Relaxed structures: In2Al3As5

The amount of Ge in In2Al3As5 was varied, by putting it in place of one As atom (site 1 of 3) in cells of 20 and 10 atoms. In each cell the atoms and the lattice relaxed.

In2Al3As5 (Imm2), relaxed in PBE+D3(BJ) (CP2K):
{"group": "Imm2", "cell": {"a": 4.129, "b": 20.641, "c": 5.841}, "sites": [["Al", "2a", 0, 0, 0.0025], ["Al", "4d", 0, 0.2008, 0.999], ["As", "2b", 0, 0.5, 0.733], ["As", "4d", 0, 0.1001, 0.7764], ["As", "4d", 0, 0.293, 0.7325], ["In", "4d", 0, 0.3968, 0.9993]]}

Ge substituting for As (site 1 of 3) in In2Al3As5 (Imm2), 10% Ge, relaxed in PBEsol (VASP):
20
Lattice="4.0455 0.001 5.9357 -4.0428 -0.0001 5.934 -2.0242 -10.3744 -2.9687" pbc="T T T"
Ge -2.026 -8.299 -1.723
In -0.086 -8.238 0.044
Al -0.015 -4.188 0
Al -0.003 -0.034 0.005
As -0.004 -2.117 1.314
As -0.005 -6.083 1.564
Al -2.021 -10.372 2.972
Al -2.02 -6.207 2.987
Al 2.02 -6.183 2.975
In -2.008 -2.141 2.994
In 2.008 -2.114 2.98
As -2.02 -8.295 4.333
As -2.017 -4.283 4.537
As 2.018 -4.248 4.51
As -2.02 -0.02 4.536
As 2.023 -0.009 4.534
Al 0.014 -4.156 5.949
In 0.084 -8.235 5.988
As 0.007 -2.072 7.273
As 0.006 -6.068 7.503

Ge substituting for As (site 1 of 3) in In2Al3As5 (Imm2), 10% Ge, relaxed in PBE+D3(BJ) (CP2K):
20
Lattice="4.0398 0.0005 5.9567 -4.0367 -0.0002 5.9547 -2.0209 -10.382 -2.9787" pbc="T T T"
Ge -2.021 -8.305 -1.751
In -0.089 -8.235 0.048
Al -0.015 -4.196 0.001
Al -0.003 -0.04 0.001
As -0.004 -2.121 1.302
As -0.006 -6.071 1.58
Al -2.018 -10.377 2.982
Al -2.017 -6.211 3
Al 2.017 -6.182 2.982
In -2.005 -2.151 3.01
In 2.005 -2.124 2.997
As -2.016 -8.301 4.335
As 2.015 -4.268 4.536
As -2.014 -4.302 4.564
As -2.017 -0.02 4.559
As 2.02 -0.01 4.558
In 0.089 -8.231 6.011
Al 0.015 -4.161 5.973
As 0.007 -2.073 7.281
As 0.008 -6.055 7.539

Ge substituting for As (site 1 of 3) in In2Al3As5 (Imm2), 20% Ge, relaxed in PBEsol (VASP):
10
Lattice="-4.0192 0 0 0 0.0055 -5.9567 2.0096 -10.446 2.9878" pbc="T T T"
Al 0 -0.052 -5.939
As 0 -2.123 -4.61
Al -2.01 -6.205 -2.955
In -2.01 -2.136 -2.944
Ge -2.01 -8.352 -1.729
As -2.01 -4.275 -1.406
As -2.01 -0.007 -1.404
Al 0 -4.201 0.02
In 0 -8.29 0.077
As 0 -6.115 1.57

Ge substituting for As (site 1 of 3) in In2Al3As5 (Imm2), 20% Ge, relaxed in PBE+D3(BJ) (CP2K):
10
Lattice="-4.0098 0 0 0 0.0033 -5.9832 2.0049 -10.466 2.9974" pbc="T T T"
As 0 -2.132 -4.648
Al -2.005 -6.207 -2.969
In -2.005 -2.152 -2.954
Ge -2.005 -8.372 -1.768
As -2.005 -4.299 -1.403
As -2.005 -0.012 -1.405
Al 0 -4.208 0.02
Al 0 -0.067 0.015
In 0 -8.296 0.087
As 0 -6.105 1.586
